Computed properties of Li2BaCaH6 (Fm-3m)

This crystal was modelled from LiBaF3 (Pm-3m) by replacing F by H, then replacing 50% of the Ba by Ca in an ordered pattern.

Method
Structure relaxed by PBEsol in the program Quantum ESPRESSO. Also run on that structure: the hybrid HSE06@PBE (GPAW). Relaxed separately: the machine-learned potential MACE-MPA-0.

Computing times, on virtual CPUs of a shared server
Method | k-points | One run
PBEsol (Quantum ESPRESSO) | 7×7×7 | 78 s on 1 CPU
r2SCAN (VASP) | 7×7×7 | not given
HSE06@PBE (GPAW) | 4×4×4 | not given
MACE-MPA-0 | n/a | under 1 s on 1 CPU
One run is the wall time to compute the 10-atom cell from scratch, at fixed geometry with those k-points, plus any analysis of its bands, orbitals and charges, which differs between methods.

A machine-learned potential finds that this structure, once disturbed, distorts and gains at least 5 meV per atom. A static permittivity above about 25 can be sensitive to the pseudopotential for Ba. Programs then differ by 10 to 40%, and two that agree can share an error.

Properties
Property | Method and value
Band gap (eV) | PBEsol gives 1.66, HSE06@PBE gives 2.93
Formation energy (eV/atom) | PBEsol gives −0.533, MACE-MPA-0 gives −0.539
Volume per atom (Å³) | PBEsol gives 10.82, MACE-MPA-0 gives 11.47
Mean static permittivity | PBEsol gives 90.2

In PBEsol the gap is direct in this ordered cell; the valence edge is mainly H s. In VASP, PBEsol gives a mean static permittivity of 55.7. Local-orbital LDA in the program SIESTA disagrees on the formation energy, giving −0.735 eV/atom. LDA in the program VASP disagrees on the mean static permittivity, giving 58.7.

Stability
At 0 K, PBEsol finds it unstable, with imaginary vibration at the zone centre (down to 238i cm⁻¹).

Structure
The crystal is cubic (Fm-3m). Its primitive cell in extended XYZ format, in Å:
10
Lattice="3.7824 0 3.7824 0 3.7824 3.7824 0 -3.7824 3.7824" pbc="T T T"
Li 1.891 -1.891 5.674
Li 1.891 1.891 5.674
H 0 1.891 1.891
H 0 -1.891 1.891
H 1.891 -1.891 3.782
H 1.891 1.891 3.782
H 1.891 0 1.891
H 1.891 0 5.674
Ca 0 0 0
Ba 0 0 3.782